ZnGa2HfN4 (I-42m)

This crystal was modelled from ZnGa2GeN4 (I-42m) by replacing Ge by Hf.

Structure relaxed by r2SCAN in our DFT code. Also run on that structure: G0W0@HSE06 (VASP) and the hybrid DD-r2SCANH+SOC (our DFT code). Relaxed separately: PBEsol (our DFT code).

Computing times, on virtual CPUs of a shared AMD EPYC server
Method | k-points | One run
r2SCAN (our DFT code) | 8×8×8 | 71 s on 1 CPU
PBEsol (our DFT code) | 8×8×8 | 40 s on 1 CPU
TPSS (VASP) | 8×8×8 | not given
TASK (VASP) | 8×8×8 | not given
HSE06 (our DFT code) | 4×4×4 | 50 s on 1 CPU
DD-r2SCANH+SOC (our DFT code) | 4×4×4 | 4.3 min on 4 CPUs
G0W0@HSE06 (VASP) | 3×3×3 | not given
evGW0@PBEsol (VASP) | 4×4×4 | not given
RPA@r2SCAN (VASP) | n/a | not given
G0W0+BSE (VASP) | 8×8×8 | not given
One run is the wall time to compute the 8-atom cell from scratch, at fixed geometry with those k-points, plus any analysis of its bands, orbitals and charges, which differs between methods. One run of DD-r2SCANH+SOC (our DFT code) leaves out the run for its permittivity. The time of a method with +BSE in its name includes its semilocal bands and screening, but not the run whose gap it borrows. The RPA's time for a cell covers about twenty starts of its program, on the primitive cell and several k-meshes, which count as one run.

The G0W0@HSE06 gap is rough, as its basis and k-mesh aren't fully converged. DD-r2SCANH is a dielectric-dependent global hybrid on r2SCAN, whose share of exact exchange is 1/ε∞. By the cell's electronic permittivity in r2SCAN, 1/ε∞ is 16.8%.

The crystal is tetragonal (I-42m). Its primitive cell in extended XYZ format, in Å:
8
Lattice="-2.288 2.288 4.7241 2.288 -2.288 4.7241 2.288 2.288 -4.7241" pbc="T T T"
N 1.144 -1.144 3.475
N 1.144 1.144 1.249
N -1.144 1.144 3.475
N 1.144 1.144 5.973
Zn 0 0 0
Ga 2.288 0 2.362
Ga 0 2.288 2.362
Hf 0 0 4.724

Hf has 4 N at 2.04 Å; Zn has 4 N at 2.04 Å; Ga has 4 N at 1.96 Å.

Property | Method and value
Band gap (eV) | r2SCAN gives 2.60, G0W0@HSE06 gives 3.65, PBEsol gives 2.17, DD-r2SCANH+SOC gives 3.81
Formation energy (eV/atom) | r2SCAN gives −0.820, PBEsol gives −0.724
Volume per atom (Å³) | r2SCAN gives 12.37, PBEsol gives 12.29
Mean static permittivity | r2SCAN gives 10.9, PBEsol gives 11.5
Bulk modulus (GPa) | PBEsol gives 172
Harmonic-mean electron mass (m_e) | r2SCAN gives 0.358, PBEsol gives 0.355
Mean electronic permittivity | r2SCAN gives 5.96, PBEsol gives 6.53
Shear modulus (GPa) | PBEsol gives 67

In r2SCAN the gap is indirect; the valence edge is mainly N p; the conduction edge is mainly N s and Ga s. The self-consistent evGW0@PBEsol in the program VASP gives a band gap of 3.37 eV. Excitons were added by the Bethe-Salpeter equation (G0W0+BSE, in VASP), on r2SCAN bands moved rigidly to the gap of G0W0@HSE06. The equation's k-mesh and limited bands can put its refractive index 5% off, or 10% near the absorption edge. Too narrow a borrowed gap puts the excitons too low by as much, and an index too high. In G0W0+BSE, the mean refractive index at 589 nm is 2.48.

At 0 K, r2SCAN finds no imaginary vibration at the zone centre. The RPA's numerical error is about 5 meV per atom in a crystal with a clear gap and 15 in one without, or at times three times that, so it doesn't resolve smaller differences. In RPA@r2SCAN (VASP), at the r2SCAN geometry, this crystal's formation energy from the elements is −0.755 eV/atom.